Relaxed structures: GeSiO4

In GeSiO4, every Ge atom was replaced by C, Ti or Sn. Each began in the structure of GeSiO4, and the atoms and the lattice relaxed within its symmetry.

GeSiO4 (P-6m2), unstable to distortion according to a learned potential, relaxed in LDA:
{"group": "P-6m2", "cell": {"a": 5.394, "c": 8.804}, "sites": [["Ge", "2h", "1/3", "2/3", 0.3063], ["O", "1a", 0, 0, 0], ["O", "1d", "1/3", "2/3", 0.5], ["O", "6n", 0.1614, 0.3227, 0.2415], ["Si", "2g", 0, 0, 0.1815]]}

SnSiO4 (P-6m2), held on the lattice of GeSiO4, relaxed in LDA:
{"group": "P-6m2", "cell": {"a": 5.394, "c": 8.804}, "sites": [["O", "1a", 0, 0, 0], ["O", "1d", "1/3", "2/3", 0.5], ["O", "6n", 0.1534, 0.3068, 0.229], ["Si", "2g", 0, 0, 0.1724], ["Sn", "2h", "1/3", "2/3", 0.2971]]}
